Trigonal Li2IrReO6 from first principles

The starting structure is that of LiOsO3 (R3c), with Os replaced by equal parts of Re and Ir in one ordered arrangement.

Method
VASP relaxed the cell in PBEsol, with PBE PAW potentials (Li_sv, O, Re, Ir), a 520 eV cutoff, Gaussian smearing of 0.02 eV. A copy was also relaxed with the machine-learned potential SevenNet-0.

Computing times, on virtual CPUs of a shared server
Method | k-points | One run
PBEsol (VASP) | 7×7×7 | 4 min on 1 CPU
SevenNet-0 | n/a | under 1 s on 1 CPU
One run is the wall time to compute the 10-atom cell from scratch, at fixed geometry with those k-points, plus any analysis of its bands, orbitals and charges, which differs between methods.

Spin-orbit coupling is left out of the properties listed below, though the crystal holds Ir and Re.

Structure
The crystal is trigonal (R3). Its primitive cell in extended XYZ format, in Å:
10
Lattice="2.5313 -1.4614 -4.4392 -2.5313 -1.4614 -4.4392 0 2.9229 -4.4392" pbc="T T T"
Li 0 0 -9.516
Li 0 0 -2.874
O 0.656 1.512 -5.551
O 0.982 -1.324 -5.551
O -1.637 -0.188 -5.551
O -0.954 1.311 -7.829
O 1.612 0.171 -7.829
O -0.658 -1.481 -7.829
Re 0 0 -0.001
Ir 0 0 -6.66

Li has 6 O at 1.94 to 2.35 Å; Re has 6 O at 1.90 to 1.91 Å; Ir has 6 O at 1.99 to 2.00 Å.

Properties
Property | Method and value
Band gap (eV) | PBEsol gives 0.10
Formation energy (eV/atom) | PBEsol gives −1.569, SevenNet-0 gives −1.514
Volume per atom (Å³) | PBEsol gives 9.85, SevenNet-0 gives 10.24
Bulk modulus (GPa) | SevenNet-0 gives 131

Stability
At 0 K, SevenNet-0 finds no imaginary vibration in a supercell of 80 atoms.